Relaxed structures: Ti2FeCoSb2

One point defect at a time was put into Ti2FeCoSb2: Fe vacancy; Co-on-Fe antisite; Fe-on-Sb antisite. The perfect cell has 24 atoms. Its lattice was held, and the atoms relaxed.

Ti2FeCoSb2 (P-4m2), spin-polarized, relaxed in r2SCAN:
{"group": "P-4m2", "cell": {"a": 4.179, "c": 5.917}, "sites": [["Co", "1c", 0.5, 0.5, 0.5], ["Fe", "1a", 0, 0, 0], ["Sb", "2g", 0, 0.5, 0.752], ["Ti", "2g", 0, 0.5, 0.2573]]}

Ti2FeCoSb2 (P-4m2), spin-polarized, relaxed in r2SCAN+rVV10:
{"group": "P-4m2", "cell": {"a": 4.165, "c": 5.897}, "sites": [["Co", "1c", 0.5, 0.5, 0.5], ["Fe", "1a", 0, 0, 0], ["Sb", "2g", 0, 0.5, 0.7522], ["Ti", "2g", 0, 0.5, 0.2572]]}

A neutral Fe vacancy in Ti2FeCoSb2 (P-4m2), 24-atom cell, spin-polarized, relaxed in r2SCAN:
{"group": "I-4m2", "cell": {"a": 8.359, "c": 11.835}, "sites": [["Co", "8h", 0.2464, 0.2536, 0.25], ["Fe", "2b", 0, 0, 0.5], ["Fe", "4f", 0, 0.5, 0.0016], ["Sb", "8i", 0, 0.25, 0.3767], ["Sb", "8i", 0, 0.2508, 0.8754], ["Ti", "8i", 0, 0.2442, 0.6257], ["Ti", "8i", 0, 0.2443, 0.1272]]}

A neutral Fe vacancy in Ti2FeCoSb2 (P-4m2), 24-atom cell, spin-polarized, relaxed in PBEsol:
{"group": "I-4m2", "cell": {"a": 8.268, "c": 11.674}, "sites": [["Co", "8h", 0.2472, 0.2528, 0.25], ["Fe", "2b", 0, 0, 0.5], ["Fe", "4f", 0, 0.5, 0.0016], ["Sb", "8i", 0, 0.2499, 0.8758], ["Sb", "8i", 0, 0.25, 0.3763], ["Ti", "8i", 0, 0.2473, 0.6243], ["Ti", "8i", 0, 0.2481, 0.125]]}

A neutral Co-on-Fe antisite in Ti2FeCoSb2 (P-4m2), 24-atom cell, spin-polarized, relaxed in r2SCAN:
{"group": "I-4m2", "cell": {"a": 8.359, "c": 11.835}, "sites": [["Co", "2a", 0, 0, 0], ["Co", "8h", 0.2497, 0.2503, 0.75], ["Fe", "2b", 0, 0, 0.5], ["Fe", "4f", 0, 0.5, 0.5012], ["Sb", "8i", 0, 0.2488, 0.8765], ["Sb", "8i", 0, 0.2513, 0.3753], ["Ti", "8i", 0, 0.2482, 0.127], ["Ti", "8i", 0, 0.2508, 0.629]]}

A neutral Co-on-Fe antisite in Ti2FeCoSb2 (P-4m2), 24-atom cell, spin-polarized, relaxed in PBEsol:
{"group": "I-4m2", "cell": {"a": 8.268, "c": 11.674}, "sites": [["Co", "2a", 0, 0, 0], ["Co", "8h", 0.2496, 0.2504, 0.25], ["Fe", "2b", 0, 0, 0.5], ["Fe", "4f", 0, 0.5, 0.5005], ["Sb", "8i", 0, 0.2502, 0.8755], ["Sb", "8i", 0, 0.2508, 0.376], ["Ti", "8i", 0, 0.249, 0.6252], ["Ti", "8i", 0, 0.2499, 0.1255]]}

A neutral Co-on-Fe antisite in Ti2FeCoSb2 (P-4m2), 24-atom cell, spin-polarized, relaxed in r2SCAN+rVV10:
{"group": "I-4m2", "cell": {"a": 8.33, "c": 11.795}, "sites": [["Co", "2a", 0, 0, 0], ["Co", "8h", 0.2491, 0.2509, 0.75], ["Fe", "2b", 0, 0, 0.5], ["Fe", "4f", 0, 0.5, 0.5015], ["Sb", "8i", 0, 0.2481, 0.8767], ["Sb", "8i", 0, 0.2514, 0.375], ["Ti", "8i", 0, 0.2493, 0.1261], ["Ti", "8i", 0, 0.2546, 0.6296]]}

A neutral Fe-on-Sb antisite in Ti2FeCoSb2 (P-4m2), 24-atom cell, spin-polarized, relaxed in r2SCAN (doubtful):
24
Lattice="4.1793 4.1793 5.9174 -4.1793 4.1793 -5.9174 -4.1793 4.1793 5.9174" pbc="T T T"
Co -6.189 6.269 -2.914
Co -2.17 6.269 -2.914
Ti -2.157 4.203 -1.524
Fe -4.179 6.269 -1.422
Fe -4.179 4.26 -0.067
Fe -4.179 8.278 -0.067
Fe 0 0.015 0.005
Fe 0 4.164 0.005
Sb -2.103 4.193 1.471
Ti -4.179 6.269 1.464
Sb -6.256 8.345 1.471
Sb -2.103 8.345 1.471
Ti 0 2.09 1.622
Ti 0 6.269 1.567
Co -2.048 6.269 2.949
Co 2.048 6.269 2.949
Ti -2.022 4.155 4.393
Ti 2.022 4.155 4.393
Sb -4.179 6.269 4.411
Ti -2.022 8.383 4.393
Sb -4.179 10.448 4.448
Sb 0 6.269 4.457
Ti 0 6.269 7.389
Sb -2.077 8.372 7.389

A neutral Fe-on-Sb antisite in Ti2FeCoSb2 (P-4m2), 24-atom cell, spin-polarized, relaxed in PBEsol:
24
Lattice="4.1342 4.1342 5.8369 -4.1342 4.1342 -5.8369 -4.1342 4.1342 5.8369" pbc="T T T"
Fe -4.134 4.134 -5.83
Co -2.063 2.067 -2.911
Co -6.038 6.201 -2.789
Co -2.23 6.201 -2.789
Ti -2.055 4.13 -1.461
Fe -4.134 6.201 -1.426
Fe -4.134 4.402 -0.18
Fe -4.134 8.001 -0.18
Fe 0 4.135 0.006
Sb -2.069 4.137 1.449
Sb -6.199 8.266 1.449
Sb -2.069 8.266 1.449
Ti 0 2.067 1.46
Ti -4.134 6.201 1.476
Ti 0 6.201 1.452
Co -2.071 6.201 2.926
Ti -2.08 4.138 4.376
Ti 2.08 4.138 4.376
Sb -4.134 6.201 4.393
Sb 0 6.201 4.394
Ti -2.08 8.264 4.376
Sb -4.134 10.336 4.399
Ti 0 6.201 7.321
Sb -2.065 8.271 7.286

A neutral Fe-on-Sb antisite in Ti2FeCoSb2 (P-4m2), 24-atom cell, spin-polarized, relaxed in r2SCAN+rVV10 (doubtful):
24
Lattice="4.1652 4.1652 5.8974 -4.1652 4.1652 -5.8974 -4.1652 4.1652 5.8974" pbc="T T T"
Co -6.168 6.248 -2.903
Co -2.162 6.248 -2.903
Ti -2.145 4.188 -1.517
Fe -4.165 6.248 -1.418
Fe -4.165 4.248 -0.069
Fe -4.165 8.248 -0.069
Fe 0 0.015 0.006
Fe 0 4.15 0.006
Sb -2.096 4.178 1.465
Ti -4.165 6.248 1.461
Sb -6.235 8.318 1.465
Sb -2.096 8.318 1.465
Ti 0 2.083 1.61
Ti 0 6.248 1.557
Co -2.045 6.248 2.94
Co 2.045 6.248 2.94
Ti -2.02 4.143 4.38
Ti 2.02 4.143 4.38
Sb -4.165 6.248 4.399
Sb 0 6.248 4.441
Ti -2.02 8.353 4.38
Sb -4.165 10.413 4.434
Ti 0 6.248 7.365
Sb -2.07 8.343 7.363
